Relaxed structures: BN

Hydrostatic pressure was applied to BN. The atoms and the lattice relaxed at each pressure.

BN (F-43m), relaxed in PW91 (VASP):
{"group": "F-43m", "cell": {"a": 3.624}, "sites": [["B", "4a", 0, 0, 0], ["N", "4d", 0.25, 0.25, 0.75]]}

BN (F-43m), at 4 GPa, relaxed in PBEsol (ABINIT):
{"group": "F-43m", "cell": {"a": 3.595}, "sites": [["B", "4a", 0, 0, 0], ["N", "4d", 0.25, 0.25, 0.75]]}

BN (F-43m), at 4 GPa, relaxed in PW91 (VASP):
{"group": "F-43m", "cell": {"a": 3.611}, "sites": [["B", "4a", 0, 0, 0], ["N", "4d", 0.25, 0.25, 0.75]]}

BN (F-43m), at 4 GPa, relaxed in r2SCAN (GPAW):
{"group": "F-43m", "cell": {"a": 3.596}, "sites": [["B", "4a", 0, 0, 0], ["N", "4d", 0.25, 0.25, 0.75]]}

BN (F-43m), at 4 GPa, relaxed in WC (SIESTA):
{"group": "F-43m", "cell": {"a": 3.605}, "sites": [["B", "4a", 0, 0, 0], ["N", "4d", 0.25, 0.25, 0.75]]}

BN (F-43m), at 8 GPa, relaxed in PBEsol (ABINIT):
{"group": "F-43m", "cell": {"a": 3.584}, "sites": [["B", "4a", 0, 0, 0], ["N", "4d", 0.25, 0.25, 0.75]]}

BN (F-43m), at 8 GPa, relaxed in PW91 (VASP):
{"group": "F-43m", "cell": {"a": 3.599}, "sites": [["B", "4a", 0, 0, 0], ["N", "4d", 0.25, 0.25, 0.75]]}

BN (F-43m), at 8 GPa, relaxed in r2SCAN (GPAW):
{"group": "F-43m", "cell": {"a": 3.584}, "sites": [["B", "4a", 0, 0, 0], ["N", "4d", 0.25, 0.25, 0.75]]}

BN (F-43m), at 8 GPa, relaxed in WC (SIESTA):
{"group": "F-43m", "cell": {"a": 3.594}, "sites": [["B", "4a", 0, 0, 0], ["N", "4d", 0.25, 0.25, 0.75]]}

BN (F-43m), at 12 GPa, relaxed in PBEsol (ABINIT):
{"group": "F-43m", "cell": {"a": 3.572}, "sites": [["B", "4a", 0, 0, 0], ["N", "4d", 0.25, 0.25, 0.75]]}

BN (F-43m), at 12 GPa, relaxed in PW91 (VASP):
{"group": "F-43m", "cell": {"a": 3.587}, "sites": [["B", "4a", 0, 0, 0], ["N", "4d", 0.25, 0.25, 0.75]]}

BN (F-43m), at 12 GPa, relaxed in r2SCAN (GPAW):
{"group": "F-43m", "cell": {"a": 3.573}, "sites": [["B", "4a", 0, 0, 0], ["N", "4d", 0.25, 0.25, 0.75]]}

BN (F-43m), at 12 GPa, relaxed in WC (SIESTA):
{"group": "F-43m", "cell": {"a": 3.583}, "sites": [["B", "4a", 0, 0, 0], ["N", "4d", 0.25, 0.25, 0.75]]}

BN (F-43m), at 16 GPa, relaxed in PBEsol (ABINIT):
{"group": "F-43m", "cell": {"a": 3.561}, "sites": [["B", "4a", 0, 0, 0], ["N", "4d", 0.25, 0.25, 0.75]]}

BN (F-43m), at 16 GPa, relaxed in PW91 (VASP):
{"group": "F-43m", "cell": {"a": 3.576}, "sites": [["B", "4a", 0, 0, 0], ["N", "4d", 0.25, 0.25, 0.75]]}

BN (F-43m), at 16 GPa, relaxed in r2SCAN (GPAW):
{"group": "F-43m", "cell": {"a": 3.562}, "sites": [["B", "4a", 0, 0, 0], ["N", "4d", 0.25, 0.25, 0.75]]}

BN (F-43m), at 16 GPa, relaxed in WC (SIESTA):
{"group": "F-43m", "cell": {"a": 3.572}, "sites": [["B", "4a", 0, 0, 0], ["N", "4d", 0.25, 0.25, 0.75]]}
